Relaxed structures: HfSSe

One point defect at a time was put into HfSSe: Se vacancy (site 3 of 3); Hf vacancy (next to 3 S and 3 Se). The perfect cell has 27 atoms. Its lattice was held, and the atoms relaxed.

HfSSe (Cm), relaxed in r2SCAN+D3(BJ) (VASP):
{"group": "Cm", "cell": {"a": 13.729, "b": 3.684, "c": 8.811, "beta": 106.03}, "sites": [["Hf", "2a", 0.0004, 0, 0.9961], ["Hf", "2a", 0.1689, 0.5, 0.3377], ["Hf", "2a", 0.3348, 0, 0.6621], ["S", "2a", 0.0214, 0.5, 0.8099], ["S", "2a", 0.146, 0, 0.5212], ["S", "2a", 0.3577, 0.5, 0.4785], ["Se", "2a", 0.1979, 0, 0.1355], ["Se", "2a", 0.3016, 0.5, 0.8603], ["Se", "2a", 0.4713, 0, 0.1986]]}

A neutral Se vacancy (site 3 of 3) in HfSSe (Cm), 27-atom cell, relaxed in r2SCAN+D3(BJ) (VASP):
26
Lattice="-2.532 0 8.4392 -6.864 -5.5257 -0.0799 6.864 -5.5257 0.0799" pbc="T T T"
Hf -0.06 -7.368 0.011
Se -4.563 -5.575 1.1
Se 2.355 -7.368 1.186
Se 2.301 -3.635 1.18
Se -0.905 -9.294 1.646
Se -0.905 -5.441 1.646
Hf -5.405 -3.675 2.819
Hf -5.128 -7.368 2.938
Hf 1.459 -5.535 2.899
S -3.175 -3.688 4.027
S -3.043 -7.368 4.067
S 3.689 -5.522 4.107
S -6.207 -5.581 4.308
S 0.656 -7.368 4.441
S 0.657 -3.628 4.387
Hf 2.897 -7.368 5.642
Hf -4.029 -5.524 5.597
Hf 2.835 -3.685 5.677
S -1.716 -9.107 6.749
S -1.716 -5.628 6.749
S -1.791 -1.842 6.925
Se -4.959 -7.368 7.262
Se -4.879 -3.671 7.3
Se 1.985 -5.538 7.38
Hf -2.425 -10.836 8.206
Hf -2.425 -3.899 8.206

A neutral Se vacancy (site 3 of 3) in HfSSe (Cm), 27-atom cell, relaxed in PBE+D3(BJ) (GPAW):
26
Lattice="-2.4286 0 8.3387 -6.7405 -5.4952 -0.1259 6.7405 -5.4952 0.1259" pbc="T T T"
Hf -0.052 -7.327 0.01
Se -4.419 -5.545 1.037
Se 2.375 -7.327 1.167
Se 2.322 -3.614 1.163
Se -0.941 -9.244 1.651
Se -0.941 -5.41 1.651
Hf -5.299 -3.656 2.757
Hf -5.05 -7.327 2.879
Hf 1.441 -5.502 2.883
S -3.038 -3.67 3.928
S -2.924 -7.327 3.968
S 3.703 -5.489 4.054
S -6.13 -5.545 4.267
S 0.624 -7.327 4.438
S 0.61 -3.614 4.392
Hf -3.913 -5.491 5.511
Hf -3.844 -1.832 5.476
Hf 2.828 -3.668 5.637
S -1.581 -9.055 6.641
S -1.581 -5.599 6.641
S -1.648 -1.832 6.812
Se -4.867 -7.327 7.184
Se -4.791 -3.647 7.225
Se 1.949 -5.512 7.351
Hf -2.324 -10.782 8.111
Hf -2.324 -3.872 8.111

A neutral Hf vacancy (next to 3 S and 3 Se) in HfSSe (Cm), 27-atom cell, relaxed in r2SCAN+D3(BJ) (VASP):
26
Lattice="-2.532 0 8.4392 -6.864 -5.5257 -0.0799 6.864 -5.5257 0.0799" pbc="T T T"
Hf 6.802 -5.526 0.088
Se 2.304 -7.366 1.128
Se -4.595 -5.526 1.138
Se 2.304 -3.685 1.128
Se -0.973 -9.117 1.607
Se -0.973 -1.934 1.607
Se 1.046 -5.526 2.036
Hf 1.314 -9.196 2.989
Hf 1.314 -1.855 2.989
S -3.269 -7.358 4.009
S -3.269 -3.694 4.009
S 3.706 -5.526 4.186
S -6.298 -5.526 4.406
S 0.567 -7.456 4.458
S 0.567 -3.595 4.458
Hf 2.763 -7.287 5.531
Hf 2.763 -3.764 5.531
Hf -4.034 -5.526 5.568
S -1.781 -9.272 6.781
S -1.812 -5.526 6.789
S -1.781 -1.779 6.781
Se -4.927 -7.348 7.296
Se 1.891 -5.526 7.316
Se -4.927 -3.704 7.296
Hf -2.503 -7.504 8.191
Hf -2.503 -3.548 8.191

A neutral Hf vacancy (next to 3 S and 3 Se) in HfSSe (Cm), 27-atom cell, relaxed in PBE+D3(BJ) (GPAW):
26
Lattice="-2.4286 0 8.3387 -6.7405 -5.4952 -0.1259 6.7405 -5.4952 0.1259" pbc="T T T"
Hf 6.684 -5.495 0.127
Se 2.321 -7.352 1.107
Se -4.443 -5.495 1.065
Se 2.321 -3.638 1.107
Se -1.011 -9.079 1.619
Se -1.011 -1.912 1.619
Se 1.058 -5.495 2.077
Hf 1.303 -9.149 2.955
Hf 1.303 -1.841 2.955
S -3.135 -7.312 3.918
S -3.135 -3.679 3.918
S 3.722 -5.495 4.135
S -6.212 -5.495 4.35
S 0.547 -7.371 4.409
S 0.547 -3.619 4.409
Hf 2.764 -7.252 5.498
Hf -3.928 -5.495 5.486
Hf 2.764 -3.738 5.498
S -1.656 -9.211 6.679
S -1.689 -5.495 6.695
S -1.656 -1.779 6.679
Se -4.856 -7.316 7.218
Se -4.856 -3.674 7.218
Se 1.854 -5.495 7.281
Hf -2.411 -7.451 8.117
Hf -2.411 -3.539 8.117
